Relaxed structures: LaGaO3

In LaGaO3, one La atom in 6 was replaced by V, Mo or Er. All runs used one cell of 30 atoms, in which the atoms and the lattice relaxed.

LaGaO3 (R-3c), relaxed in PBE0:
{"group": "R-3c", "cell": {"a": 5.526, "c": 13.319}, "sites": [["Ga", "6b", 0, 0, 0], ["La", "6a", 0, 0, 0.25], ["O", "18e", 0, 0.4363, 0.25]]}

V substituting for La in LaGaO3 (R-3c), 1 in 6, spin-polarized, relaxed in PBEsol:
30
Lattice="2.7257 4.721 0 5.4513 0 0 0 0 -13.4148" pbc="T T T"
La 2.725 1.572 -12.258
O 5.814 1.508 -12.183
O 3.85 3.649 -12.183
O 6.687 4.279 -12.183
Ga 5.45 3.145 -11.047
V 2.725 4.719 -10.755
O 1.97 0.038 -10.09
O 4.431 1.685 -10.09
O 1.774 2.993 -10.09
Ga 2.725 1.572 -8.97
La 5.45 3.145 -7.803
O 3.804 0.48 -7.721
O 1.24 1.184 -7.721
O 3.131 3.052 -7.721
Ga 2.725 4.719 -6.84
La 2.725 1.572 -5.675
O 5.133 1.551 -5.562
O 6.99 3.668 -5.562
O 4.228 4.218 -5.562
Ga 5.45 3.145 -4.497
La 2.725 4.719 -3.515
O 6.627 2.081 -3.3
O 3.941 2.659 -3.3
O 5.784 4.696 -3.3
Ga 2.725 1.572 -2.24
La 5.45 3.145 -1.23
O 1.562 0.49 -1.059
O 4.243 1.106 -1.059
O 2.369 3.119 -1.059
Ga 2.725 4.719 -0.089

V substituting for La in LaGaO3 (R-3c), 1 in 6, spin-polarized, relaxed in r2SCAN:
30
Lattice="2.7308 4.7298 0 5.4615 0 0 0 0 -13.4614" pbc="T T T"
La 2.73 1.575 -12.308
O 5.815 1.514 -12.227
O 3.866 3.663 -12.227
O 6.701 4.277 -12.227
Ga 5.461 3.151 -11.102
V 2.73 4.728 -10.739
O 1.998 0.033 -10.123
O 4.431 1.712 -10.123
O 1.761 2.979 -10.123
Ga 2.73 1.575 -8.993
O 3.831 0.491 -7.764
O 1.241 1.163 -7.764
O 3.118 3.07 -7.764
La 5.461 3.151 -7.849
Ga 2.73 4.728 -6.851
La 2.73 1.575 -5.692
O 5.159 1.556 -5.582
O 6.993 3.688 -5.582
O 4.23 4.21 -5.582
Ga 5.461 3.151 -4.514
La 2.73 4.728 -3.51
O 6.654 2.103 -3.314
O 3.956 2.642 -3.314
O 5.772 4.709 -3.314
Ga 2.73 1.575 -2.247
La 5.461 3.151 -1.227
O 1.548 0.507 -1.067
O 4.245 1.085 -1.067
O 2.396 3.132 -1.067
Ga 2.73 4.728 -0.075

V substituting for La in LaGaO3 (R-3c), 1 in 6, spin-polarized, relaxed in PBE0:
30
Lattice="2.7276 4.7243 0 5.4551 0 0 0 0 -13.4537" pbc="T T T"
La 2.727 1.573 -12.305
O 5.818 1.508 -12.213
O 3.852 3.652 -12.213
O 6.692 4.283 -12.213
Ga 5.454 3.148 -11.091
V 2.727 4.722 -10.752
O 1.992 0.033 -10.116
O 4.427 1.706 -10.116
O 1.761 2.979 -10.116
Ga 2.727 1.573 -8.994
O 3.819 0.483 -7.752
O 1.237 1.172 -7.752
O 3.124 3.063 -7.752
La 5.454 3.148 -7.842
Ga 2.727 4.722 -6.852
La 2.727 1.573 -5.702
O 5.142 1.554 -5.575
O 6.991 3.674 -5.575
O 4.23 4.215 -5.575
Ga 5.454 3.148 -4.511
La 2.727 4.722 -3.526
O 6.637 2.089 -3.309
O 3.946 2.652 -3.309
O 5.779 4.701 -3.309
Ga 2.727 1.573 -2.246
La 5.454 3.148 -1.243
O 1.555 0.496 -1.062
O 4.245 1.097 -1.062
O 2.38 3.126 -1.062
Ga 2.727 4.722 -0.081

V substituting for La in LaGaO3 (R-3c), 1 in 6, spin-polarized, relaxed in HSE06:
30
Lattice="2.7276 4.7243 0 5.4551 0 0 0 0 -13.4561" pbc="T T T"
La 2.727 1.573 -12.307
O 5.82 1.508 -12.215
O 3.851 3.651 -12.215
O 6.692 4.284 -12.215
Ga 5.454 3.148 -11.092
V 2.727 4.722 -10.756
O 1.992 0.033 -10.118
O 4.428 1.706 -10.118
O 1.761 2.979 -10.118
Ga 2.727 1.573 -8.996
O 3.818 0.482 -7.752
O 1.237 1.173 -7.752
O 3.126 3.063 -7.752
La 5.454 3.148 -7.843
Ga 2.727 4.722 -6.852
La 2.727 1.573 -5.704
O 5.14 1.554 -5.576
O 6.991 3.672 -5.576
O 4.231 4.216 -5.576
Ga 5.454 3.148 -4.512
La 2.727 4.722 -3.528
O 6.636 2.087 -3.309
O 3.945 2.654 -3.309
O 5.781 4.701 -3.309
Ga 2.727 1.573 -2.246
La 5.454 3.148 -1.245
O 1.557 0.494 -1.062
O 4.246 1.099 -1.062
O 2.378 3.126 -1.062
Ga 2.727 4.722 -0.081

Er substituting for La in LaGaO3 (R-3c), 1 in 6, spin-polarized, relaxed in PBEsol:
{"group": "P321", "cell": {"a": 5.505, "c": 13.204}, "sites": [["Er", "1a", 0, 0, 0], ["Ga", "2c", 0, 0, 0.2474], ["Ga", "2d", "1/3", "2/3", 0.4158], ["Ga", "2d", "1/3", "2/3", 0.9185], ["La", "1b", 0, 0, 0.5], ["La", "2d", "1/3", "2/3", 0.1645], ["La", "2d", "1/3", "2/3", 0.6672], ["O", "3e", 0, 0.4079, 0], ["O", "3f", 0, 0.5644, 0.5], ["O", "6g", 0.0974, 0.7666, 0.8367], ["O", "6g", 0.1007, 0.3326, 0.3323]]}

Er substituting for La in LaGaO3 (R-3c), 1 in 6, spin-polarized, relaxed in r2SCAN:
{"group": "P321", "cell": {"a": 5.511, "c": 13.274}, "sites": [["Er", "1b", 0, 0, 0.5], ["Ga", "2c", 0, 0, 0.2528], ["Ga", "2d", "1/3", "2/3", 0.0842], ["Ga", "2d", "1/3", "2/3", 0.5815], ["La", "1a", 0, 0, 0], ["La", "2d", "1/3", "2/3", 0.3355], ["La", "2d", "1/3", "2/3", 0.8327], ["O", "3e", 0, 0.4399, 0], ["O", "3f", 0, 0.5907, 0.5], ["O", "6g", 0.1005, 0.3304, 0.663], ["O", "6g", 0.1048, 0.7722, 0.1678]]}

Er substituting for La in LaGaO3 (R-3c), 1 in 6, spin-polarized, relaxed in PBE0:
{"group": "P321", "cell": {"a": 5.507, "c": 13.252}, "sites": [["Er", "1a", 0, 0, 0], ["Ga", "2c", 0, 0, 0.2475], ["Ga", "2d", "1/3", "2/3", 0.0816], ["Ga", "2d", "1/3", "2/3", 0.5842], ["La", "1b", 0, 0, 0.5], ["La", "2d", "1/3", "2/3", 0.3329], ["La", "2d", "1/3", "2/3", 0.8353], ["O", "3e", 0, 0.5913, 0], ["O", "3f", 0, 0.4373, 0.5], ["O", "6g", 0.0986, 0.3308, 0.1633], ["O", "6g", 0.1024, 0.7697, 0.6677]]}

Er substituting for La in LaGaO3 (R-3c), 1 in 6, spin-polarized, relaxed in HSE06:
{"group": "P321", "cell": {"a": 5.507, "c": 13.253}, "sites": [["Er", "1b", 0, 0, 0.5], ["Ga", "2c", 0, 0, 0.2525], ["Ga", "2d", "1/3", "2/3", 0.0842], ["Ga", "2d", "1/3", "2/3", 0.5816], ["La", "1a", 0, 0, 0], ["La", "2d", "1/3", "2/3", 0.3353], ["La", "2d", "1/3", "2/3", 0.8329], ["O", "3e", 0, 0.4369, 0], ["O", "3f", 0, 0.5916, 0.5], ["O", "6g", 0.0983, 0.3308, 0.6634], ["O", "6g", 0.1021, 0.7694, 0.1677]]}
